Relaxed structures: Ag3Ga2Al6

One point defect at a time was put into Ag3Ga2Al6: Al vacancy (next to 9 Al and 3 Ga); Ga interstitial; N interstitial. The perfect cell has 44 atoms. Its lattice was held, and the atoms relaxed.

Ag3Ga2Al6 (R-3m), relaxed in r2SCAN:
{"group": "R-3m", "cell": {"a": 2.911, "c": 74.002}, "sites": [["Ag", "3a", 0, 0, 0], ["Ag", "6c", 0, 0, 0.2727], ["Al", "6c", 0, 0, 0.0909], ["Al", "6c", 0, 0, 0.1821], ["Al", "6c", 0, 0, 0.3637], ["Ga", "6c", 0, 0, 0.4542]]}

Ag3Ga2Al6 (R-3m), relaxed in PBEsol:
{"group": "R-3m", "cell": {"a": 2.913, "c": 73.645}, "sites": [["Ag", "3a", 0, 0, 0], ["Ag", "6c", 0, 0, 0.2731], ["Al", "6c", 0, 0, 0.0901], ["Al", "6c", 0, 0, 0.1823], ["Al", "6c", 0, 0, 0.3634], ["Ga", "6c", 0, 0, 0.4537]]}

A neutral Al vacancy (next to 9 Al and 3 Ga) in Ag3Ga2Al6 (R-3m), 44-atom cell, relaxed in r2SCAN:
{"group": "R3m", "cell": {"a": 5.821, "c": 74.002}, "sites": [["Ag", "3a", 0, 0, 0.0002], ["Ag", "3a", 0, 0, 0.2724], ["Ag", "3a", 0, 0, 0.7276], ["Ag", "9b", 0.0001, 0.5, 0.0002], ["Ag", "9b", 0.0008, 0.5004, 0.7279], ["Ag", "9b", 0.1668, 0.3337, 0.6058], ["Al", "3a", 0, 0, 0.0924], ["Al", "3a", 0, 0, 0.1816], ["Al", "3a", 0, 0, 0.3641], ["Al", "3a", 0, 0, 0.6364], ["Al", "3a", 0, 0, 0.9087], ["Al", "9b", 0.0029, 0.5015, 0.8175], ["Al", "9b", 0.1669, 0.3338, 0.9697], ["Al", "9b", 0.167, 0.334, 0.6974], ["Al", "9b", 0.167, 0.3341, 0.4246], ["Al", "9b", 0.1673, 0.3347, 0.2421], ["Al", "9b", 0.1718, 0.3435, 0.5142], ["Ga", "3a", 0, 0, 0.4544], ["Ga", "3a", 0, 0, 0.5442], ["Ga", "9b", 0.0176, 0.5088, 0.4555], ["Ga", "9b", 0.1672, 0.3344, 0.8785]]}

A neutral Al vacancy (next to 9 Al and 3 Ga) in Ag3Ga2Al6 (R-3m), 44-atom cell, relaxed in PBEsol:
{"group": "R3m", "cell": {"a": 5.826, "c": 73.645}, "sites": [["Ag", "3a", 0, 0, 0.0001], ["Ag", "3a", 0, 0, 0.2729], ["Ag", "3a", 0, 0, 0.7271], ["Ag", "9b", 0.0001, 0.5001, 0.0002], ["Ag", "9b", 0.0009, 0.5004, 0.7274], ["Ag", "9b", 0.1668, 0.3336, 0.6063], ["Al", "3a", 0, 0, 0.0917], ["Al", "3a", 0, 0, 0.182], ["Al", "3a", 0, 0, 0.3639], ["Al", "3a", 0, 0, 0.6366], ["Al", "3a", 0, 0, 0.9094], ["Al", "9b", 0.0027, 0.5014, 0.8173], ["Al", "9b", 0.1669, 0.3339, 0.9699], ["Al", "9b", 0.167, 0.334, 0.6971], ["Al", "9b", 0.1672, 0.3344, 0.4239], ["Al", "9b", 0.1673, 0.3346, 0.2428], ["Al", "9b", 0.1717, 0.3435, 0.5144], ["Ga", "3a", 0, 0, 0.4539], ["Ga", "3a", 0, 0, 0.5446], ["Ga", "9b", 0.0171, 0.5085, 0.4551], ["Ga", "9b", 0.167, 0.334, 0.879]]}

A neutral Ga interstitial in Ag3Ga2Al6 (R-3m), 44-atom cell, relaxed in r2SCAN:
{"group": "R3m", "cell": {"a": 5.821, "c": 74.002}, "sites": [["Ag", "3a", 0, 0, 0.2243], ["Ag", "3a", 0, 0, 0.4987], ["Ag", "3a", 0, 0, 0.7734], ["Ag", "9b", 0.0026, 0.5013, 0.2236], ["Ag", "9b", 0.1667, 0.3334, 0.8319], ["Ag", "9b", 0.1667, 0.3335, 0.1068], ["Al", "3a", 0, 0, 0.136], ["Al", "3a", 0, 0, 0.3231], ["Al", "3a", 0, 0, 0.4114], ["Al", "3a", 0, 0, 0.5871], ["Al", "3a", 0, 0, 0.6866], ["Al", "3a", 0, 0, 0.8612], ["Al", "9b", 0.0003, 0.5001, 0.136], ["Al", "9b", 0.0022, 0.5011, 0.8612], ["Al", "9b", 0.0131, 0.5065, 0.5861], ["Al", "9b", 0.1675, 0.335, 0.7446], ["Al", "9b", 0.1696, 0.3392, 0.0203], ["Al", "9b", 0.1779, 0.3558, 0.6578], ["Ga", "3a", 0, 0, 0.049], ["Ga", "3a", 0, 0, 0.6343], ["Ga", "3a", 0, 0, 0.9548], ["Ga", "9b", 0.0421, 0.521, 0.9475], ["Ga", "9b", 0.167, 0.3339, 0.3827]]}

A neutral Ga interstitial in Ag3Ga2Al6 (R-3m), 44-atom cell, relaxed in PBEsol:
{"group": "R3m", "cell": {"a": 5.826, "c": 73.645}, "sites": [["Ag", "3a", 0, 0, 0.2243], ["Ag", "3a", 0, 0, 0.4988], ["Ag", "3a", 0, 0, 0.7737], ["Ag", "9b", 0.0028, 0.5014, 0.2234], ["Ag", "9b", 0.1667, 0.3333, 0.832], ["Ag", "9b", 0.1667, 0.3335, 0.1072], ["Al", "3a", 0, 0, 0.1363], ["Al", "3a", 0, 0, 0.3202], ["Al", "3a", 0, 0, 0.4118], ["Al", "3a", 0, 0, 0.5868], ["Al", "3a", 0, 0, 0.6866], ["Al", "3a", 0, 0, 0.8612], ["Al", "9b", 0.0002, 0.5001, 0.1363], ["Al", "9b", 0.0023, 0.5011, 0.8612], ["Al", "9b", 0.014, 0.507, 0.5858], ["Al", "9b", 0.1676, 0.3352, 0.7451], ["Al", "9b", 0.1721, 0.3443, 0.0201], ["Al", "9b", 0.1792, 0.3584, 0.6576], ["Ga", "3a", 0, 0, 0.0489], ["Ga", "3a", 0, 0, 0.6345], ["Ga", "3a", 0, 0, 0.9552], ["Ga", "9b", 0.0404, 0.5202, 0.9475], ["Ga", "9b", 0.1671, 0.3342, 0.3829]]}

A neutral N interstitial in Ag3Ga2Al6 (R-3m), 44-atom cell, relaxed in r2SCAN:
{"group": "R3m", "cell": {"a": 5.821, "c": 74.002}, "sites": [["Ag", "3a", 0, 0, 0.2267], ["Ag", "3a", 0, 0, 0.4996], ["Ag", "3a", 0, 0, 0.7727], ["Ag", "9b", 0, 0.5, 0.2265], ["Ag", "9b", 0.0004, 0.5002, 0.7726], ["Ag", "9b", 0.1667, 0.3333, 0.833], ["Al", "3a", 0, 0, 0.1362], ["Al", "3a", 0, 0, 0.3157], ["Al", "3a", 0, 0, 0.4095], ["Al", "3a", 0, 0, 0.5899], ["Al", "3a", 0, 0, 0.683], ["Al", "3a", 0, 0, 0.8631], ["Al", "9b", 0, 0.5, 0.4093], ["Al", "9b", 0.0003, 0.5001, 0.1362], ["Al", "9b", 0.0006, 0.5003, 0.8631], ["Al", "9b", 0.0033, 0.5016, 0.6825], ["Al", "9b", 0.1669, 0.3338, 0.923], ["Al", "9b", 0.1749, 0.3498, 0.6496], ["Ga", "3a", 0, 0, 0.0464], ["Ga", "3a", 0, 0, 0.9523], ["Ga", "9b", 0.0045, 0.5022, 0.0462], ["Ga", "9b", 0.0045, 0.5023, 0.9525], ["N", "3a", 0, 0, 0.6578]]}

A neutral N interstitial in Ag3Ga2Al6 (R-3m), 44-atom cell, relaxed in PBEsol:
{"group": "R3m", "cell": {"a": 5.826, "c": 73.645}, "sites": [["Ag", "3a", 0, 0, 0.2263], ["Ag", "3a", 0, 0, 0.4996], ["Ag", "3a", 0, 0, 0.7731], ["Ag", "9b", 0, 0.5, 0.2261], ["Ag", "9b", 0.0005, 0.5002, 0.7731], ["Ag", "9b", 0.1667, 0.3334, 0.833], ["Al", "3a", 0, 0, 0.1364], ["Al", "3a", 0, 0, 0.3156], ["Al", "3a", 0, 0, 0.4102], ["Al", "3a", 0, 0, 0.5892], ["Al", "3a", 0, 0, 0.6834], ["Al", "3a", 0, 0, 0.8628], ["Al", "9b", 0.0002, 0.5001, 0.1364], ["Al", "9b", 0.0005, 0.5002, 0.8629], ["Al", "9b", 0.0025, 0.5013, 0.6826], ["Al", "9b", 0.1668, 0.3336, 0.7432], ["Al", "9b", 0.167, 0.334, 0.9224], ["Al", "9b", 0.1751, 0.3502, 0.6493], ["Ga", "3a", 0, 0, 0.0467], ["Ga", "3a", 0, 0, 0.9518], ["Ga", "9b", 0.0041, 0.5021, 0.9521], ["Ga", "9b", 0.005, 0.5025, 0.0466], ["N", "3a", 0, 0, 0.6579]]}
